Relaxed structures: SnGeSb4Te8

One point defect at a time was put into SnGeSb4Te8: Te-on-Sb antisite (site 2 of 4); Te vacancy (site 2 of 8). The perfect cell has 28 atoms. Its lattice was held, and the atoms relaxed.

SnGeSb4Te8 (Pm), relaxed in r2SCAN+D3(BJ):
{"group": "Pm", "cell": {"a": 7.417, "b": 4.283, "c": 14.323, "beta": 99.87}, "sites": [["Ge", "1b", 0.9268, 0.5, 0.2911], ["Sb", "1a", 0.001, 0, 0.0007], ["Sb", "1a", 0.5749, 0, 0.7211], ["Sb", "1b", 0.0755, 0.5, 0.7244], ["Sb", "1b", 0.5025, 0.5, 0.0059], ["Sn", "1a", 0.4283, 0, 0.2834], ["Te", "1a", 0.1181, 0, 0.3907], ["Te", "1a", 0.2898, 0, 0.8661], ["Te", "1a", 0.7118, 0, 0.1259], ["Te", "1a", 0.8704, 0, 0.6045], ["Te", "1b", 0.2046, 0.5, 0.1241], ["Te", "1b", 0.3675, 0.5, 0.603], ["Te", "1b", 0.6413, 0.5, 0.3944], ["Te", "1b", 0.7875, 0.5, 0.8648]]}

A neutral Te-on-Sb antisite (site 2 of 4) in SnGeSb4Te8 (Pm), 28-atom cell, relaxed in r2SCAN+D3(BJ):
28
Lattice="-7.417 4.2835 -0.0047 7.417 4.2835 0.0047 2.464 -4.2835 -14.1096" pbc="T T T"
Te 3.73 -2.101 -12.198
Te -0.016 0 -12.215
Te 7.45 0 -12.246
Te 3.73 2.101 -12.198
Sb 4.89 0 -10.325
Sb 1.205 -2.134 -10.169
Sb -2.457 0 -10.169
Sb 1.205 2.134 -10.169
Te 2.509 0 -8.541
Te -1.221 2.129 -8.527
Te 6.196 2.154 -8.522
Te 2.46 4.283 -8.509
Te 0.102 0 -5.505
Te -3.784 2.14 -5.52
Te 3.633 2.143 -5.516
Te 0.068 4.283 -5.471
Ge 1.259 2.131 -4.066
Ge 1.259 6.436 -4.066
Sn 4.964 4.283 -3.97
Sn -2.441 4.283 -3.937
Te -1.315 2.233 -1.858
Te -1.315 6.334 -1.858
Te -4.979 4.283 -1.777
Te 2.452 4.283 -1.762
Te 0.034 0 -0.115
Sb -0.023 4.283 -0.05
Sb 3.695 2.16 -0.026
Sb 3.695 6.407 -0.026

A neutral Te-on-Sb antisite (site 2 of 4) in SnGeSb4Te8 (Pm), 28-atom cell, relaxed in rVV10:
28
Lattice="-7.6055 4.3925 -0.0047 7.6055 4.3925 0.0047 2.5267 -4.3925 -14.0863" pbc="T T T"
Sb 2.527 0 -14.078
Te 3.816 -2.178 -12.161
Te -0.023 0 -12.168
Te 7.6 0 -12.204
Te 3.816 2.178 -12.161
Sb 5.05 0 -10.165
Sb 1.243 -2.185 -10.077
Sb 1.243 2.185 -10.077
Sb -2.521 0 -10.041
Te 2.532 0 -8.422
Te -1.26 2.193 -8.393
Te 6.345 2.199 -8.388
Te 2.517 4.392 -8.388
Te 0.095 0 -5.611
Te -3.89 2.187 -5.647
Te 3.715 2.205 -5.642
Te 0.086 4.392 -5.585
Ge 1.286 2.186 -4.145
Sn -2.534 4.392 -4.066
Ge 1.286 6.599 -4.145
Sn 5.078 4.392 -4.048
Te -1.292 2.273 -1.825
Te -5.072 4.392 -1.839
Te 2.502 4.392 -1.795
Te -1.292 6.512 -1.825
Te 0.013 0 -0.126
Sb 3.794 2.208 -0.049
Sb 3.794 6.577 -0.049

A neutral Te vacancy (site 2 of 8) in SnGeSb4Te8 (Pm), 28-atom cell, relaxed in r2SCAN+D3(BJ):
27
Lattice="-7.417 4.2835 -0.0047 7.417 4.2835 0.0047 2.464 -4.2835 -14.1096" pbc="T T T"
Sb 2.421 0 -13.937
Te 7.405 0 -12.265
Te 3.743 -2.157 -12.205
Te 3.743 2.157 -12.205
Te -0.02 0 -12.048
Sb 1.203 -2.121 -10.282
Sb 1.203 2.121 -10.282
Sb 4.912 0 -10.165
Sb -2.826 0 -9.927
Te 2.432 0 -8.58
Te -1.278 2.084 -8.56
Te 6.139 2.2 -8.556
Te -3.735 2.116 -5.568
Te 3.682 2.168 -5.563
Te 0.166 4.283 -5.584
Te 0.12 0 -5.522
Ge 1.299 2.147 -4.142
Sn -2.402 4.283 -4.065
Ge 1.299 6.42 -4.142
Sn 5 4.283 -3.958
Te -4.956 4.283 -1.836
Te 2.419 4.283 -1.761
Te -1.181 2.152 -1.739
Te -1.181 6.415 -1.739
Sb -3.721 2.124 -0.176
Sb 3.696 2.159 -0.171
Sb -0.006 0 -0.017

A neutral Te vacancy (site 2 of 8) in SnGeSb4Te8 (Pm), 28-atom cell, relaxed in rVV10:
27
Lattice="-7.6055 4.3925 -0.0047 7.6055 4.3925 0.0047 2.5267 -4.3925 -14.0863" pbc="T T T"
Sb 2.48 0 -13.944
Te 7.595 0 -12.198
Te 3.844 -2.211 -12.148
Te 3.844 2.211 -12.148
Te -0.015 0 -11.99
Sb 1.251 -2.179 -10.17
Sb 1.251 2.179 -10.17
Sb 5.063 0 -10.037
Sb -2.872 0 -9.862
Te 2.501 0 -8.448
Te -1.293 2.141 -8.427
Te 6.313 2.251 -8.422
Te -3.859 2.166 -5.678
Te 3.747 2.226 -5.674
Te 0.155 4.392 -5.693
Te 0.11 0 -5.622
Ge 1.311 2.209 -4.211
Sn -2.485 4.392 -4.151
Ge 1.311 6.575 -4.211
Sn 5.102 4.392 -4.052
Te -1.203 2.206 -1.753
Te -5.088 4.392 -1.842
Te 2.479 4.392 -1.788
Te -1.203 6.579 -1.753
Sb -3.815 2.173 -0.158
Sb 3.791 2.22 -0.154
Sb -7.594 4.392 -0.006
